Relaxed structures: SrPtWO6

One point defect at a time was put into SrPtWO6: O vacancy; F interstitial; He interstitial. The perfect cell has 27 atoms. Its lattice was held, and the atoms relaxed.

SrPtWO6 (P312), relaxed in r2SCAN+D3(BJ)-ATM (our DFT code):
{"group": "P312", "cell": {"a": 5.248, "c": 5.289}, "sites": [["O", "6l", 0.3814, 0.0126, 0.2971], ["Pt", "1d", "1/3", "2/3", 0.5], ["Sr", "1a", 0, 0, 0], ["W", "1f", "2/3", "1/3", 0.5]]}

SrPtWO6 (P312), relaxed in WC (SIESTA):
{"group": "P312", "cell": {"a": 5.26, "c": 5.26}, "sites": [["O", "6l", 0.3814, 0.0119, 0.2948], ["Pt", "1d", "1/3", "2/3", 0.5], ["Sr", "1a", 0, 0, 0], ["W", "1f", "2/3", "1/3", 0.5]]}

A neutral O vacancy in SrPtWO6 (P312), 27-atom cell, relaxed in HSE06 (our DFT code):
26
Lattice="5.2292 0 5.3507 -2.6146 4.5286 5.3507 -2.6146 -4.5286 5.3507" pbc="T T T"
O -1.623 -2.934 3.695
O 3.244 0.085 3.684
O -1.613 2.869 3.659
Sr -0.096 -0.004 5.362
O -1.186 1.798 6.818
O -3.197 -0.002 6.924
O 1.616 2.775 6.932
O 1.472 -2.905 6.971
O -0.848 -1.882 6.961
O 1.887 0.055 7.021
Pt -0.177 3.167 7.854
Pt -2.562 -1.565 7.975
Pt 2.607 -1.51 8.028
W -2.617 1.471 8.046
W 2.543 1.567 8.055
W 0.145 -2.841 8.29
O 3.451 -0.012 8.937
O -1.586 -2.979 9.021
O -1.865 0.068 9.046
O -1.813 2.903 8.97
O 0.933 -1.572 9.3
O 1.422 1.619 9.414
Sr 2.544 4.359 10.732
Sr 0.04 0.131 10.842
O 1.538 2.7 12.247
O 1.628 -2.885 12.301

A neutral O vacancy in SrPtWO6 (P312), 27-atom cell, relaxed in PBEsol (our DFT code):
26
Lattice="5.2415 0 5.2907 -2.6207 4.5393 5.2907 -2.6207 -4.5393 5.2907" pbc="T T T"
O -1.595 2.873 3.623
O -1.643 -2.96 3.672
O 3.283 0.063 3.676
Sr -0.134 0.016 5.308
O -1.202 1.868 6.709
O 1.483 -2.933 6.849
O -3.159 0.004 6.808
O 1.607 2.796 6.827
O -0.828 -1.896 6.857
O 1.841 0.048 6.953
Pt -0.168 3.2 7.764
Pt -2.544 -1.573 7.877
Pt 2.563 -1.54 7.951
W -2.634 1.484 7.959
W 2.548 1.571 7.955
W 0.162 -2.873 8.196
O -1.589 -3.01 8.919
O 3.414 -0.03 8.857
O -1.846 0.064 8.941
O -1.811 2.938 8.87
O 0.926 -1.585 9.245
O 1.441 1.699 9.349
Sr 2.581 4.317 10.633
Sr 0.072 0.152 10.701
O 1.508 2.698 12.107
O 1.626 -2.905 12.158

A neutral O vacancy in SrPtWO6 (P312), 27-atom cell, relaxed in r2SCAN (our DFT code):
26
Lattice="5.2537 0 5.3213 -2.6268 4.5498 5.3213 -2.6268 -4.5498 5.3213" pbc="T T T"
O -1.614 2.884 3.634
O -1.633 -2.958 3.691
O 3.279 0.072 3.696
Sr -0.121 -0.001 5.347
Sr -2.65 4.359 5.38
O -1.204 1.849 6.759
O 1.478 -2.933 6.924
O -0.838 -1.916 6.905
O -3.175 0.003 6.855
O 1.617 2.793 6.869
O 1.871 0.055 6.983
Pt -0.176 3.205 7.804
Pt -2.561 -1.58 7.92
Pt 2.597 -1.526 7.993
W -2.636 1.481 8.005
W 2.552 1.578 8.001
W 0.149 -2.877 8.258
O 3.445 -0.009 8.897
O -1.819 2.927 8.923
O -1.598 -3.014 8.976
O -1.862 0.069 8.997
O 0.921 -1.587 9.278
O 1.428 1.673 9.372
Sr 0.052 0.151 10.772
O 1.629 -2.903 12.216
O 1.527 2.702 12.174

A neutral O vacancy in SrPtWO6 (P312), 27-atom cell, relaxed in r2SCAN+D3(BJ)-ATM (our DFT code):
26
Lattice="5.2479 0 5.2893 -2.6239 4.5448 5.2893 -2.6239 -4.5448 5.2893" pbc="T T T"
O -1.616 2.886 3.612
O -1.631 -2.955 3.673
O 3.283 0.067 3.691
Sr -0.128 -0.005 5.323
Sr -2.622 4.361 5.363
O -1.204 1.86 6.708
O -3.161 0.004 6.802
O 1.614 2.793 6.815
O 1.474 -2.931 6.881
O -0.84 -1.929 6.855
O 1.864 0.054 6.936
Pt -0.174 3.207 7.757
Pt -2.558 -1.58 7.87
Pt 2.591 -1.525 7.945
W 2.547 1.579 7.949
W -2.632 1.482 7.955
W 0.147 -2.883 8.216
O 3.441 -0.006 8.843
O -1.601 -3.015 8.929
O -1.857 0.068 8.945
O -1.814 2.925 8.877
O 0.918 -1.588 9.229
O 1.419 1.672 9.316
Sr 0.05 0.153 10.707
O 1.627 -2.899 12.131
O 1.524 2.699 12.096

A neutral F interstitial in SrPtWO6 (P312), 27-atom cell, spin-polarized, relaxed in HSE06 (our DFT code):
28
Lattice="5.2292 0 5.3507 -2.6146 4.5286 5.3507 -2.6146 -4.5286 5.3507" pbc="T T T"
O 3.355 0.073 3.619
O -1.664 2.71 3.808
F -0.679 -2.408 4.754
Sr -0.047 0.016 5.377
O 1.464 -2.81 6.722
O 1.998 0.033 6.925
O 1.758 2.709 6.9
O -3.248 0.015 7.009
O -0.952 -1.607 7.071
O -1.092 1.6 7.089
Pt 2.601 -1.624 7.848
W -0.02 -3.026 7.947
W 2.647 1.441 8.032
Pt 0.072 3.018 7.956
Pt -2.636 -1.476 8.074
W -2.604 1.664 8.279
O -1.588 -2.882 9.046
O 0.975 -1.798 9.012
O 3.277 -0.077 9.007
O -1.552 3.035 9.017
O -1.993 0.08 9.143
O 1.054 1.655 9.063
Sr -5.194 0.044 10.644
Sr 0.032 -0.058 10.675
O -3.247 0.035 12.244
O 1.636 -2.85 12.341
O 1.772 2.785 12.301
O 0.727 1.158 13.804

A neutral F interstitial in SrPtWO6 (P312), 27-atom cell, spin-polarized, relaxed in PBEsol (our DFT code):
28
Lattice="5.2415 0 5.2907 -2.6207 4.5393 5.2907 -2.6207 -4.5393 5.2907" pbc="T T T"
O 3.368 0.058 3.616
O -1.658 2.724 3.768
F -0.709 -2.42 4.71
Sr -0.084 -0.004 5.312
O 1.445 -2.816 6.625
O 1.999 0.029 6.809
O 1.761 2.735 6.799
O -3.156 0.039 6.895
O -0.939 -1.606 7.005
O -1.099 1.628 6.979
Pt 2.597 -1.631 7.759
W -0.015 -3.038 7.895
W 2.656 1.447 7.908
Pt 0.068 3.021 7.865
Pt -2.633 -1.471 7.988
W -2.641 1.64 8.174
O 3.286 -0.079 8.902
O -1.56 3.017 8.924
O -1.602 -2.899 8.976
O 0.983 -1.795 8.963
O 1.062 1.654 8.964
O -1.994 0.073 9.08
Sr -5.19 0.037 10.533
Sr 0.094 -0.018 10.596
O -3.265 0.036 12.11
O 1.748 2.779 12.116
O 1.649 -2.845 12.17
O 0.671 1.164 13.647

A neutral F interstitial in SrPtWO6 (P312), 27-atom cell, spin-polarized, relaxed in r2SCAN (our DFT code):
28
Lattice="5.2537 0 5.3213 -2.6268 4.5498 5.3213 -2.6268 -4.5498 5.3213" pbc="T T T"
O 3.371 0.067 3.624
O -1.665 2.723 3.794
F -0.714 -2.423 4.73
Sr -0.074 0.003 5.346
O 1.445 -2.818 6.667
O -3.186 0.025 6.942
O 2.008 0.038 6.857
O 1.769 2.734 6.851
O -0.946 -1.612 7.045
O -1.1 1.615 7.036
Pt 2.607 -1.635 7.796
W -0.022 -3.044 7.929
Pt 0.069 3.029 7.914
Pt -2.645 -1.475 8.034
W 2.661 1.447 7.967
W -2.633 1.653 8.225
O -1.6 -2.902 9.021
O 0.984 -1.808 8.992
O 3.294 -0.075 8.953
O 1.068 1.658 9.017
O -1.565 3.029 8.976
O -2.007 0.081 9.127
Sr 0.077 -0.035 10.645
Sr -5.206 0.051 10.587
O -3.271 0.039 12.181
O 1.771 2.79 12.203
O 1.646 -2.853 12.252
O 0.696 1.163 13.714

A neutral F interstitial in SrPtWO6 (P312), 27-atom cell, spin-polarized, relaxed in r2SCAN+D3(BJ)-ATM (our DFT code):
28
Lattice="5.2479 0 5.2893 -2.6239 4.5448 5.2893 -2.6239 -4.5448 5.2893" pbc="T T T"
O 3.368 0.065 3.609
O -1.662 2.718 3.78
F -0.728 -2.419 4.702
Sr -0.074 0.006 5.315
O 1.438 -2.813 6.615
O 2.007 0.039 6.809
O 1.766 2.729 6.805
O -3.175 0.024 6.891
O -0.942 -1.604 7.008
O -1.098 1.613 6.989
Pt 2.605 -1.635 7.742
W -0.02 -3.04 7.884
W 2.659 1.445 7.921
Pt 0.068 3.024 7.868
Pt -2.64 -1.472 7.99
W -2.632 1.651 8.173
O 0.99 -1.811 8.948
O 3.292 -0.079 8.901
O -1.567 3.026 8.927
O -1.598 -2.898 8.976
O 1.066 1.654 8.97
O -2.004 0.084 9.081
Sr -5.2 0.057 10.524
Sr 0.078 -0.037 10.583
O -3.268 0.039 12.107
O 1.77 2.787 12.116
O 1.646 -2.848 12.175
O 0.693 1.153 13.618

A neutral F interstitial in SrPtWO6 (P312), 27-atom cell, spin-polarized, relaxed in WC (SIESTA):
28
Lattice="5.2598 0 5.2599 -2.6299 4.5551 5.2599 -2.6299 -4.5551 5.2599" pbc="T T T"
O 3.389 0.058 3.595
O -1.668 2.731 3.769
F -0.759 -2.407 4.673
Sr -2.572 -4.491 5.21
Sr -0.078 -0.002 5.284
O 1.431 -2.811 6.554
O -3.159 0.043 6.841
O 2.014 0.033 6.757
O 1.765 2.731 6.751
O -1.1 1.627 6.935
O -0.942 -1.607 6.965
Pt 2.604 -1.641 7.698
W -0.016 -3.048 7.848
Pt 0.074 3.026 7.825
W 2.671 1.45 7.874
Pt -2.643 -1.472 7.953
W -2.644 1.648 8.12
O -1.604 -2.908 8.939
O 0.996 -1.817 8.924
O 3.299 -0.086 8.857
O 1.07 1.655 8.929
O -1.56 3.018 8.894
O -2.017 0.082 9.057
Sr 0.088 -0.025 10.544
O -3.268 0.033 12.032
O 1.763 2.794 12.032
O 1.654 -2.847 12.094
O 0.673 1.143 13.53

A neutral He interstitial in SrPtWO6 (P312), 27-atom cell, relaxed in HSE06 (our DFT code):
{"group": "R32", "cell": {"a": 9.057, "c": 16.052}, "sites": [["He", "3b", 0, 0, 0.5], ["O", "18f", 0.0834, 0.2156, 0.734], ["O", "18f", 0.0839, 0.2147, 0.0665], ["O", "18f", 0.0851, 0.2149, 0.3978], ["Pt", "3a", 0, 0, 0], ["Pt", "6c", 0, 0, 0.3315], ["Sr", "9e", 0, 0.6661, 0.5], ["W", "9d", 0, 0.333, 0]]}

A neutral He interstitial in SrPtWO6 (P312), 27-atom cell, relaxed in PBEsol (our DFT code):
{"group": "R32", "cell": {"a": 9.079, "c": 15.872}, "sites": [["He", "3b", 0, 0, 0.5], ["O", "18f", 0.0835, 0.2154, 0.7355], ["O", "18f", 0.0843, 0.2145, 0.0678], ["O", "18f", 0.0855, 0.2146, 0.3987], ["Pt", "3a", 0, 0, 0], ["Pt", "6c", 0, 0, 0.3312], ["Sr", "9e", 0, 0.6665, 0.5], ["W", "9d", 0, 0.3328, 0]]}

A neutral He interstitial in SrPtWO6 (P312), 27-atom cell, relaxed in r2SCAN (our DFT code):
{"group": "R32", "cell": {"a": 9.1, "c": 15.964}, "sites": [["He", "3b", 0, 0, 0.5], ["O", "18f", 0.0833, 0.2158, 0.7349], ["O", "18f", 0.0838, 0.2148, 0.0674], ["O", "18f", 0.085, 0.2151, 0.3985], ["Pt", "3a", 0, 0, 0], ["Pt", "6c", 0, 0, 0.3314], ["Sr", "9e", 0, 0.6666, 0.5], ["W", "9d", 0, 0.3329, 0]]}

A neutral He interstitial in SrPtWO6 (P312), 27-atom cell, relaxed in r2SCAN+D3(BJ)-ATM (our DFT code):
{"group": "R32", "cell": {"a": 9.09, "c": 15.868}, "sites": [["He", "3b", 0, 0, 0.5], ["O", "18f", 0.0832, 0.2158, 0.7354], ["O", "18f", 0.0838, 0.2147, 0.0678], ["O", "18f", 0.085, 0.215, 0.3988], ["Pt", "3a", 0, 0, 0], ["Pt", "6c", 0, 0, 0.3312], ["Sr", "9e", 0, 0.6668, 0.5], ["W", "9d", 0, 0.3328, 0]]}
